Relaxed structures: Pb3S2Te

In Pb3S2Te, every Pb atom was replaced by Ge or Sn. Each began in the structure of Pb3S2Te, and the atoms and the lattice relaxed within its symmetry.

Pb3S2Te (P-3m1), relaxed in r2SCAN:
{"group": "P-3m1", "cell": {"a": 4.356, "c": 10.651}, "sites": [["Pb", "1b", 0, 0, 0.5], ["Pb", "2d", "1/3", "2/3", 0.1892], ["S", "2d", "1/3", "2/3", 0.6561], ["Te", "1a", 0, 0, 0]]}

Ge3S2Te (P-3m1), unstable to distortion according to a learned potential, relaxed in r2SCAN:
{"group": "P-3m1", "cell": {"a": 3.964, "c": 9.635}, "sites": [["Ge", "1a", 0, 0, 0], ["Ge", "2d", "1/3", "2/3", 0.3103], ["S", "2d", "1/3", "2/3", 0.8449], ["Te", "1b", 0, 0, 0.5]]}

Ge3S2Te (P-3m1), unstable to distortion according to a learned potential, relaxed in PBEsol:
{"group": "P-3m1", "cell": {"a": 3.919, "c": 9.523}, "sites": [["Ge", "1b", 0, 0, 0.5], ["Ge", "2d", "1/3", "2/3", 0.1913], ["S", "2d", "1/3", "2/3", 0.6546], ["Te", "1a", 0, 0, 0]]}

Sn3S2Te (P-3m1), relaxed in r2SCAN:
{"group": "P-3m1", "cell": {"a": 4.25, "c": 10.327}, "sites": [["S", "2d", "1/3", "2/3", 0.8447], ["Sn", "1a", 0, 0, 0], ["Sn", "2d", "1/3", "2/3", 0.3101], ["Te", "1b", 0, 0, 0.5]]}

Sn3S2Te (P-3m1), relaxed in PBEsol:
{"group": "P-3m1", "cell": {"a": 4.198, "c": 10.195}, "sites": [["S", "2d", "1/3", "2/3", 0.8452], ["Sn", "1a", 0, 0, 0], ["Sn", "2d", "1/3", "2/3", 0.3089], ["Te", "1b", 0, 0, 0.5]]}

Sn3S2Te (P-3m1), held on the lattice of Pb3S2Te, relaxed in r2SCAN:
{"group": "P-3m1", "cell": {"a": 4.357, "c": 10.652}, "sites": [["S", "2d", "1/3", "2/3", 0.8439], ["Sn", "1a", 0, 0, 0], ["Sn", "2d", "1/3", "2/3", 0.3111], ["Te", "1b", 0, 0, 0.5]]}

Sn3S2Te (P-3m1), held on the lattice of Pb3S2Te, relaxed in PBEsol:
{"group": "P-3m1", "cell": {"a": 4.299, "c": 10.519}, "sites": [["S", "2d", "1/3", "2/3", 0.6557], ["Sn", "1b", 0, 0, 0.5], ["Sn", "2d", "1/3", "2/3", 0.19], ["Te", "1a", 0, 0, 0]]}
